Relaxed structures: PbSiGe2

In PbSiGe2, one Si atom in 8 was replaced by B or Bi. All runs used one cell of 32 atoms, in which the atoms and the lattice relaxed.

B substituting for Si in PbSiGe2 (P-4m2), 1 in 8, relaxed in PBEsol (GPAW):
{"group": "I-42m", "cell": {"a": 11.588, "c": 11.998}, "sites": [["B", "2a", 0, 0, 0], ["Ge", "8i", 0.1106, 0.1106, 0.9039], ["Ge", "8i", 0.1277, 0.1277, 0.3915], ["Ge", "16j", 0.1252, 0.374, 0.1112], ["Pb", "16j", 0.0034, 0.2447, 0.7528], ["Si", "2b", 0, 0, 0.5], ["Si", "4c", 0, 0.5, 0], ["Si", "8i", 0.2445, 0.2445, 0.9997]]}

Bi substituting for Si in PbSiGe2 (P-4m2), 1 in 8, relaxed in PBEsol (GPAW):
{"group": "I-42m", "cell": {"a": 11.907, "c": 12.046}, "sites": [["Bi", "2a", 0, 0, 0], ["Ge", "8i", 0.1222, 0.1222, 0.3896], ["Ge", "8i", 0.1401, 0.1401, 0.8772], ["Ge", "16j", 0.1239, 0.375, 0.6069], ["Pb", "16j", 0.0026, 0.2547, 0.2521], ["Si", "2b", 0, 0, 0.5], ["Si", "4c", 0, 0.5, 0], ["Si", "8i", 0.2446, 0.2446, 0.4998]]}
